Relaxed structures: Mn2GaAlSn2

One point defect at a time was put into Mn2GaAlSn2: Ga vacancy; Sn-on-Ga antisite; Sn vacancy (next to 4 Al, 1 Ga and 4 Mn). The perfect cell has 24 atoms. Its lattice was held, and the atoms relaxed.

Mn2GaAlSn2 (P4mm), spin-polarized, relaxed in r2SCAN (VASP):
{"group": "P4mm", "cell": {"a": 4.232, "c": 6.228}, "sites": [["Al", "1a", 0, 0, 0.7372], ["Ga", "1b", 0.5, 0.5, 0.2632], ["Mn", "2c", 0, 0.5, 0.0001], ["Sn", "1a", 0, 0, 0.2992], ["Sn", "1b", 0.5, 0.5, 0.7003]]}

Mn2GaAlSn2 (P4mm), spin-polarized, relaxed in PBEsol (VASP):
{"group": "P4mm", "cell": {"a": 4.065, "c": 6.134}, "sites": [["Al", "1b", 0.5, 0.5, 0.7443], ["Ga", "1a", 0, 0, 0.2569], ["Mn", "2c", 0, 0.5, 0.9994], ["Sn", "1a", 0, 0, 0.6988], ["Sn", "1b", 0.5, 0.5, 0.3012]]}

A neutral Ga vacancy in Mn2GaAlSn2 (P4mm), 24-atom cell, spin-polarized, relaxed in r2SCAN (VASP):
{"group": "I4mm", "cell": {"a": 8.464, "c": 12.457}, "sites": [["Al", "8c", 0.2472, 0.2472, 0.1334], ["Ga", "2a", 0, 0, 0.8619], ["Ga", "4b", 0, 0.5, 0.3683], ["Mn", "8d", 0, 0.2459, 0.9963], ["Mn", "8d", 0, 0.2525, 0.5019], ["Sn", "2a", 0, 0, 0.152], ["Sn", "2a", 0, 0, 0.6443], ["Sn", "4b", 0, 0.5, 0.1499], ["Sn", "8c", 0.2386, 0.2386, 0.3519]]}

A neutral Ga vacancy in Mn2GaAlSn2 (P4mm), 24-atom cell, spin-polarized, relaxed in PBEsol (VASP):
{"group": "I4mm", "cell": {"a": 8.129, "c": 12.268}, "sites": [["Al", "8c", 0.2475, 0.2475, 0.1288], ["Ga", "2a", 0, 0, 0.8639], ["Ga", "4b", 0, 0.5, 0.3722], ["Mn", "8d", 0, 0.2456, 0.9969], ["Mn", "8d", 0, 0.2536, 0.5031], ["Sn", "2a", 0, 0, 0.1549], ["Sn", "2a", 0, 0, 0.645], ["Sn", "4b", 0, 0.5, 0.15], ["Sn", "8c", 0.2321, 0.2321, 0.3513]]}

A neutral Sn-on-Ga antisite in Mn2GaAlSn2 (P4mm), 24-atom cell, spin-polarized, relaxed in r2SCAN (VASP):
{"group": "I4mm", "cell": {"a": 8.464, "c": 12.457}, "sites": [["Al", "8c", 0.25, 0.25, 0.1313], ["Ga", "2a", 0, 0, 0.8703], ["Ga", "4b", 0, 0.5, 0.3684], ["Mn", "8d", 0, 0.255, 0.0004], ["Mn", "8d", 0, 0.2563, 0.5022], ["Sn", "2a", 0, 0, 0.1379], ["Sn", "2a", 0, 0, 0.3636], ["Sn", "2a", 0, 0, 0.6494], ["Sn", "4b", 0, 0.5, 0.1523], ["Sn", "8c", 0.2437, 0.2437, 0.8505]]}

A neutral Sn-on-Ga antisite in Mn2GaAlSn2 (P4mm), 24-atom cell, spin-polarized, relaxed in PBEsol (VASP):
{"group": "I4mm", "cell": {"a": 8.129, "c": 12.268}, "sites": [["Al", "8c", 0.2494, 0.2494, 0.6274], ["Ga", "2a", 0, 0, 0.8769], ["Ga", "4b", 0, 0.5, 0.3705], ["Mn", "8d", 0, 0.2562, 0.5018], ["Mn", "8d", 0, 0.2566, 0.0012], ["Sn", "2a", 0, 0, 0.1378], ["Sn", "2a", 0, 0, 0.3658], ["Sn", "2a", 0, 0, 0.6503], ["Sn", "4b", 0, 0.5, 0.153], ["Sn", "8c", 0.2428, 0.2428, 0.8502]]}

A neutral Sn vacancy (next to 4 Al, 1 Ga and 4 Mn) in Mn2GaAlSn2 (P4mm), 24-atom cell, spin-polarized, relaxed in r2SCAN (VASP):
{"group": "I4mm", "cell": {"a": 8.464, "c": 12.457}, "sites": [["Al", "8c", 0.2416, 0.2416, 0.1305], ["Ga", "2a", 0, 0, 0.3737], ["Ga", "2a", 0, 0, 0.8696], ["Ga", "4b", 0, 0.5, 0.3682], ["Mn", "8d", 0, 0.2453, 0.998], ["Mn", "8d", 0, 0.25, 0.5029], ["Sn", "2a", 0, 0, 0.6515], ["Sn", "4b", 0, 0.5, 0.1491], ["Sn", "8c", 0.2449, 0.2449, 0.3486]]}

A neutral Sn vacancy (next to 4 Al, 1 Ga and 4 Mn) in Mn2GaAlSn2 (P4mm), 24-atom cell, spin-polarized, relaxed in PBEsol (VASP):
{"group": "I4mm", "cell": {"a": 8.129, "c": 12.268}, "sites": [["Al", "8c", 0.2336, 0.2336, 0.1271], ["Ga", "2a", 0, 0, 0.3895], ["Ga", "2a", 0, 0, 0.873], ["Ga", "4b", 0, 0.5, 0.3699], ["Mn", "8d", 0, 0.2521, 0.9954], ["Mn", "8d", 0, 0.2528, 0.5036], ["Sn", "2a", 0, 0, 0.652], ["Sn", "4b", 0, 0.5, 0.1498], ["Sn", "8c", 0.2461, 0.2461, 0.3477]]}
